Relaxed structures: BaIn4Si3

In BaIn4Si3, every Si atom was replaced by Ga, Ge or Sn. Each began in the structure of BaIn4Si3, and the atoms and the lattice relaxed within its symmetry.

BaIn4Ge3 (P4/mmm), held on the lattice of BaIn4Si3, relaxed in PBE (VASP):
{"group": "P4/mmm", "cell": {"a": 4.766, "c": 9.294}, "sites": [["Ba", "1a", 0, 0, 0], ["Ge", "1b", 0, 0, 0.5], ["Ge", "2h", 0.5, 0.5, 0.1367], ["In", "4i", 0, 0.5, 0.3187]]}
